Relaxed structures: Ti2W3N5

One point defect at a time was put into Ti2W3N5: N vacancy (site 3 of 3); W vacancy (site 1 of 2). The perfect cell has 40 atoms. Its lattice was held, and the atoms relaxed.

A neutral N vacancy (site 3 of 3) in Ti2W3N5 (P-6m2), 40-atom cell, relaxed in r2SCAN:
{"group": "P-6m2", "cell": {"a": 5.728, "c": 14.018}, "sites": [["N", "2g", 0, 0, 0.0958], ["N", "2g", 0, 0, 0.3032], ["N", "3k", 0.5007, 0.0014, 0.5], ["N", "6n", 0.0004, 0.5002, 0.0958], ["N", "6n", 0.502, 0.0041, 0.3018], ["Ti", "2i", "2/3", "1/3", 0.2006], ["Ti", "6n", 0.1666, 0.3332, 0.2011], ["W", "1e", "2/3", "1/3", 0], ["W", "2i", "2/3", "1/3", 0.3978], ["W", "3j", 0.1667, 0.3334, 0], ["W", "6n", 0.1649, 0.3299, 0.4004]]}

A neutral N vacancy (site 3 of 3) in Ti2W3N5 (P-6m2), 40-atom cell, relaxed in PBEsol:
{"group": "P-6m2", "cell": {"a": 5.7, "c": 13.933}, "sites": [["N", "2g", 0, 0, 0.0968], ["N", "2g", 0, 0, 0.3027], ["N", "3k", 0.5007, 0.0014, 0.5], ["N", "6n", 0.0005, 0.5003, 0.0968], ["N", "6n", 0.5017, 0.0035, 0.301], ["Ti", "2i", "2/3", "1/3", 0.2002], ["Ti", "6n", 0.1667, 0.3334, 0.2006], ["W", "1e", "2/3", "1/3", 0], ["W", "2i", "2/3", "1/3", 0.3976], ["W", "3j", 0.1667, 0.3333, 0], ["W", "6n", 0.1652, 0.3304, 0.3999]]}

A neutral W vacancy (site 1 of 2) in Ti2W3N5 (P-6m2), 40-atom cell, relaxed in r2SCAN:
{"group": "P-6m2", "cell": {"a": 5.728, "c": 14.018}, "sites": [["N", "1b", 0, 0, 0.5], ["N", "2g", 0, 0, 0.0948], ["N", "2g", 0, 0, 0.3028], ["N", "3k", 0.5007, 0.0013, 0.5], ["N", "6n", 0.0183, 0.5092, 0.0994], ["N", "6n", 0.5004, 0.0009, 0.3018], ["Ti", "2i", "2/3", "1/3", 0.18], ["Ti", "6n", 0.1689, 0.3378, 0.1963], ["W", "2i", "2/3", "1/3", 0.396], ["W", "3j", 0.1698, 0.3395, 0], ["W", "6n", 0.1675, 0.3351, 0.3973]]}

A neutral W vacancy (site 1 of 2) in Ti2W3N5 (P-6m2), 40-atom cell, relaxed in PBEsol:
{"group": "P-6m2", "cell": {"a": 5.7, "c": 13.933}, "sites": [["N", "1b", 0, 0, 0.5], ["N", "2g", 0, 0, 0.0951], ["N", "2g", 0, 0, 0.3018], ["N", "3k", 0.5007, 0.0014, 0.5], ["N", "6n", 0.0185, 0.5092, 0.0996], ["N", "6n", 0.5005, 0.001, 0.3005], ["Ti", "2i", "2/3", "1/3", 0.182], ["Ti", "6n", 0.1687, 0.3375, 0.1965], ["W", "2i", "2/3", "1/3", 0.3959], ["W", "3j", 0.1698, 0.3395, 0], ["W", "6n", 0.1675, 0.335, 0.3971]]}
